Relaxed structures: CdZnS2

In CdZnS2, every Zn atom was replaced by Sn or Pb. Each began in the structure of CdZnS2, and the atoms and the lattice relaxed within its symmetry.

CdZnS2 (P-4m2), relaxed in MS2 (GPAW):
{"group": "P-4m2", "cell": {"a": 3.954, "c": 5.702}, "sites": [["Cd", "1c", 0.5, 0.5, 0.5], ["S", "2g", 0, 0.5, 0.7754], ["Zn", "1a", 0, 0, 0]]}

CdZnS2 (P-4m2), relaxed in rev-vdW-DF2 (CP2K):
{"group": "P-4m2", "cell": {"a": 3.983, "c": 5.749}, "sites": [["Cd", "1c", 0.5, 0.5, 0.5], ["S", "2g", 0, 0.5, 0.7756], ["Zn", "1a", 0, 0, 0]]}

CdSnS2 (P-4m2), unstable to distortion according to a learned potential, relaxed in r2SCAN (VASP):
{"group": "P-4m2", "cell": {"a": 4.294, "c": 6.399}, "sites": [["Cd", "1c", 0.5, 0.5, 0.5], ["S", "2g", 0, 0.5, 0.7205], ["Sn", "1a", 0, 0, 0]]}

CdSnS2 (P-4m2), unstable to distortion according to a learned potential, relaxed in PBEsol (Quantum ESPRESSO):
{"group": "P-4m2", "cell": {"a": 4.251, "c": 6.319}, "sites": [["Cd", "1c", 0.5, 0.5, 0.5], ["S", "2g", 0, 0.5, 0.7202], ["Sn", "1a", 0, 0, 0]]}

CdSnS2 (P-4m2), unstable to distortion according to a learned potential, relaxed in MS2 (GPAW):
{"group": "P-4m2", "cell": {"a": 4.281, "c": 6.388}, "sites": [["Cd", "1c", 0.5, 0.5, 0.5], ["S", "2g", 0, 0.5, 0.72], ["Sn", "1a", 0, 0, 0]]}

CdSnS2 (P-4m2), unstable to distortion according to a learned potential, relaxed in rev-vdW-DF2 (CP2K):
{"group": "P-4m2", "cell": {"a": 4.338, "c": 6.439}, "sites": [["Cd", "1c", 0.5, 0.5, 0.5], ["S", "2g", 0, 0.5, 0.7185], ["Sn", "1a", 0, 0, 0]]}

CdPbS2 (P-4m2), unstable to distortion according to a learned potential, relaxed in r2SCAN (VASP):
{"group": "P-4m2", "cell": {"a": 4.347, "c": 6.407}, "sites": [["Cd", "1c", 0.5, 0.5, 0.5], ["Pb", "1a", 0, 0, 0], ["S", "2g", 0, 0.5, 0.7147]]}

CdPbS2 (P-4m2), unstable to distortion according to a learned potential, relaxed in rev-vdW-DF2 (CP2K):
{"group": "P-4m2", "cell": {"a": 4.391, "c": 6.454}, "sites": [["Cd", "1c", 0.5, 0.5, 0.5], ["Pb", "1a", 0, 0, 0], ["S", "2g", 0, 0.5, 0.7128]]}

CdSnS2 (P-4m2), held on the lattice of CdZnS2, relaxed in r2SCAN (VASP):
{"group": "P-4m2", "cell": {"a": 3.957, "c": 5.71}, "sites": [["Cd", "1c", 0.5, 0.5, 0.5], ["S", "2g", 0, 0.5, 0.7218], ["Sn", "1a", 0, 0, 0]]}

CdSnS2 (P-4m2), held on the lattice of CdZnS2, relaxed in PBEsol (Quantum ESPRESSO):
{"group": "P-4m2", "cell": {"a": 3.926, "c": 5.652}, "sites": [["Cd", "1c", 0.5, 0.5, 0.5], ["S", "2g", 0, 0.5, 0.7228], ["Sn", "1a", 0, 0, 0]]}

CdSnS2 (P-4m2), held on the lattice of CdZnS2, relaxed in MS2 (GPAW):
{"group": "P-4m2", "cell": {"a": 3.954, "c": 5.701}, "sites": [["Cd", "1c", 0.5, 0.5, 0.5], ["S", "2g", 0, 0.5, 0.7221], ["Sn", "1a", 0, 0, 0]]}

CdSnS2 (P-4m2), held on the lattice of CdZnS2, relaxed in rev-vdW-DF2 (CP2K):
{"group": "P-4m2", "cell": {"a": 3.983, "c": 5.748}, "sites": [["Cd", "1c", 0.5, 0.5, 0.5], ["S", "2g", 0, 0.5, 0.7201], ["Sn", "1a", 0, 0, 0]]}
